Crystal record: HfSnPt2Se8 (P2/m)

The starting structure is that of PtSe2 (P-3m1), with 1/4 of the Pt replaced by Hf and 1/4 of the Pt replaced by Sn in one ordered arrangement.

The geometry is from r2SCAN+rVV10 (VASP, 450 eV cutoff) under symmetry constraints. Single-point runs followed with the hybrid HSE06 (VASP) and revTPSS (VASP). Values from rev-vdW-DF2 (VASP) follow a separate relaxation.

Computing times, on virtual CPUs of a shared Intel Xeon server
Method | k-points | One run
r2SCAN+rVV10 (VASP) | 4×7×2 | 3.6 min on 4 CPUs
rev-vdW-DF2 (VASP) | 4×7×2 | 2.1 min on 4 CPUs
revTPSS (VASP) | 4×7×2 | 4.3 min on 2 CPUs
HSE06 (VASP) | 2×4×1 | 4.6 min on 2 CPUs
One run is the wall time to compute the 12-atom cell from scratch, at fixed geometry with those k-points, plus any analysis of its bands, orbitals and charges, which differs between methods.

Spin-orbit coupling is left out of the properties listed below, though the crystal holds Pt.

The crystal is monoclinic (P2/m). Its primitive cell in POSCAR format:
HfSnPt2Se8
1.0
6.3907 0 0.0034
0 3.7629 0
0.0037 0 11.8855
Se Sn Hf Pt
8 1 1 2
Direct
0.8536 0.5 0.6208
0.1472 0.5 0.8832
0.8528 0.5 0.1168
0.1464 0.5 0.3792
0.3235 0 0.6289
0.6857 0 0.8713
0.3143 0 0.1287
0.6765 0 0.3711
0.5 0.5 0
0.5 0.5 0.5
0 0 0
0 0 0.5

Hf has 6 Se at 2.67 to 2.68 Å; Sn has 6 Se at 2.65 to 2.70 Å; Pt has 6 Se at 2.52 to 2.57 Å.

Property | r2SCAN+rVV10 | HSE06 | rev-vdW-DF2 | revTPSS
Band gap (eV) | 0.48 | 0.84 | 0.07 | 0.33
Formation energy (eV/atom) | −0.681 | n/a | −0.567 | n/a
Volume per atom (Å³) | 23.82 | n/a | 23.51 | n/a
Harmonic-mean electron mass (m_e) | 0.355 | n/a | n/a | 0.340
Harmonic-mean hole mass (m_e) | 0.49 | n/a | n/a | 0.47

In r2SCAN+rVV10 the gap is indirect; the valence edge is mainly Se p; the conduction edge is mainly Pt d and Se p.